Magnetic moments of K2Co2Zn4O7 (Pnnm)

The starting structure is that of K2Zn6O7 (P42nm), with the Zn on one of its sites replaced by Co.

Method
VASP relaxed the atoms and the lattice in PBE+U, with PBE PAW potentials (O, K_sv, Co, Zn), a 520 eV cutoff, Gaussian smearing of 0.05 eV, U = 3.32 eV on Co d and 2×2×7 k-points along the computed cell's own vectors. r2SCAN was run once at that geometry, with no U, from the same starting spins. The spins are collinear and spin–orbit coupling is left out, so no moment has an orbital part. An atom's moment is the part within a sphere round it, so the atoms' moments needn't add up to the cell's. In a test, such moments on V to Ni lay typically 0.2 to 0.4 μB from measured ordered moments. In a test, a search of spin orders like the one below ended with antiparallel spins for three in four known antiferromagnets, and with parallel ones for seven in eight ferromagnets.

Computing times, on virtual CPUs of a shared Intel Xeon server
Method | k-points | Work | Runs | Total CPU time
PBE+U (VASP) | 2×2×7 | 1 cell of 30 atoms, relaxed | 15 | 35 h
r2SCAN (VASP) | 2×2×7 | 1 cell of 30 atoms, fixed geometry | 1 | 2.2 h
A total includes any relaxation, mostly from another method's geometry, and further runs for band edges, spin states, other properties or references, whose cells and meshes can differ.

The PBE+U formation energy is against the pure elements, each relaxed by the same method but with no U on Co. It includes the fitted corrections of Wang et al. (2021) that the Materials Project uses: −0.687 eV for each O and −1.638 eV for each Co. In a test on known compounds, such values lay typically 0.05 eV per atom from measured enthalpies, and over 0.18 in one case of ten. It doesn't show whether the crystal is stable against other compounds.

Structure
The crystal is orthorhombic (Pnnm). Its 30-atom cell in JSON:
{"lattice_angstrom": [[10.9638, 0.0, 0.0], [0.0, 11.0881, 0.0], [0.0, 0.0, 3.3705]], "species": ["O", "O", "O", "O", "O", "O", "O", "O", "O", "O", "O", "O", "O", "O", "K", "K", "K", "K", "Co", "Co", "Co", "Co", "Zn", "Zn", "Zn", "Zn", "Zn", "Zn", "Zn", "Zn"], "fractional": [[0.999, 0.3274, 0.5009], [0.1986, 0.4885, 0.0009], [0.3014, 0.9885, 0.5009], [0.8014, 0.5115, 0.0009], [0.6941, 0.316, 0.5009], [0.5, 0.5, 0.0009], [0.1941, 0.184, 0.0009], [0.3059, 0.684, 0.5009], [0.8059, 0.816, 0.0009], [0.001, 0.6726, 0.5009], [0.501, 0.8274, 0.0009], [0.0, 0.0, 0.5009], [0.6986, 0.0115, 0.5009], [0.499, 0.1726, 0.0009], [0.3701, 0.3451, 0.5009], [0.8701, 0.1549, 0.0009], [0.6299, 0.6549, 0.5009], [0.1299, 0.8451, 0.0009], [0.8608, 0.9011, 0.5009], [0.6392, 0.4011, 0.0009], [0.1392, 0.0989, 0.5009], [0.3608, 0.5989, 0.0009], [0.596, 0.1621, 0.5009], [0.096, 0.3379, 0.0009], [0.1466, 0.574, 0.5009], [0.904, 0.6621, 0.0009], [0.3534, 0.074, 0.0009], [0.404, 0.8379, 0.5009], [0.6466, 0.926, 0.0009], [0.8534, 0.426, 0.5009]]}

Spin moments in μB, in the same order of atoms:
PBE+U: −0.01 −0.04 −0.04 0.04 0.08 0.00 −0.08 −0.08 0.08 0.01 −0.01 0.00 0.04 0.01 0.00 0.00 0.00 0.00 2.63 2.63 −2.63 −2.63 0.01 −0.01 0.00 0.01 0.00 −0.01 0.00 0.00
r2SCAN: −0.01 −0.04 −0.04 0.04 0.12 0.00 −0.12 −0.12 0.12 0.01 −0.01 0.00 0.04 0.01 0.00 0.00 0.00 0.00 2.56 2.56 −2.56 −2.56 0.01 −0.01 0.00 0.01 0.00 −0.01 0.00 0.00

Results
Net spin moment of the 30-atom cell: PBE+U gives 0.00 μB, r2SCAN gives 0.00 μB
Formation energy: PBE+U gives −1.597 eV/atom
Volume: PBE+U gives 13.66 Å³ per atom

In PBE+U the state given has antiparallel spins that cancel, and a gap at the computed k-points. Its spins started with sizes of 4 μB on Co. The crystal was first relaxed from a start with parallel spins, and two other patterns of signs were then tried at that geometry. The lower lay 54 meV per atom of Co below the first state, so it was relaxed in its turn and is the one given. The first had parallel spins, with a net moment of 12.00 μB for this cell. An order that wasn't tried may lie lower. The relaxation kept the symmetry of the atoms and their starting spins. Any distortions of under 0.02 Å were then averaged out. The crystal started in the space group P42nm and ended in Pnnm. That change may belong to this one state at 0 K, and need not be seen in a sample.